Relaxed structures: HfSiO4

Hydrostatic pressure was applied to HfSiO4. The atoms and the lattice relaxed at each pressure.

HfSiO4 (P-3m1), at 0.5 GPa, relaxed in PBE (VASP):
{"group": "P-3m1", "cell": {"a": 5.539, "c": 10.182}, "sites": [["Hf", "2d", "1/3", "2/3", 0.4011], ["O", "2d", "1/3", "2/3", 0.2067], ["O", "3e", 0, 0.5, 0], ["O", "3f", 0, 0.5, 0.5], ["Si", "2d", "1/3", "2/3", 0.0472]]}

HfSiO4 (P-3m1), at 1 GPa, relaxed in PBE (VASP):
{"group": "P-3m1", "cell": {"a": 5.526, "c": 10.177}, "sites": [["Hf", "2d", "1/3", "2/3", 0.4009], ["O", "2d", "1/3", "2/3", 0.2066], ["O", "3e", 0, 0.5, 0], ["O", "3f", 0, 0.5, 0.5], ["Si", "2d", "1/3", "2/3", 0.0473]]}

HfSiO4 (P-3m1), at 2 GPa, relaxed in PBE (VASP):
{"group": "P-3m1", "cell": {"a": 5.501, "c": 10.168}, "sites": [["Hf", "2d", "1/3", "2/3", 0.4003], ["O", "2d", "1/3", "2/3", 0.2064], ["O", "3e", 0, 0.5, 0], ["O", "3f", 0, 0.5, 0.5], ["Si", "2d", "1/3", "2/3", 0.0473]]}
